Relaxed structures: LiAuS2

The Li and Au atoms of LiAuS2 were arranged in different patterns on the sites that they share. All patterns used one cell of 16 atoms with 8 of these sites, and the atoms and the lattice relaxed.

LiAuS2 (P-1), P-1 order with 46% unlike pairs, unstable to distortion according to a learned potential, relaxed in PBE (Quantum ESPRESSO):
{"group": "P-1", "cell": {"a": 6.773, "b": 7.662, "c": 7.842, "alpha": 72.93, "beta": 87.87, "gamma": 68.16}, "sites": [["Au", "1d", 0.5, 0, 0], ["Au", "1f", 0.5, 0, 0.5], ["Au", "2i", 0.0097, 0.1354, 0.6405], ["Li", "1e", 0.5, 0.5, 0], ["Li", "1h", 0.5, 0.5, 0.5], ["Li", "2i", 0.0259, 0.5206, 0.8108], ["S", "2i", 0.2195, 0.5881, 0.284], ["S", "2i", 0.2512, 0.8413, 0.5735], ["S", "2i", 0.2941, 0.3051, 0.0565], ["S", "2i", 0.3299, 0.1787, 0.7106]]}
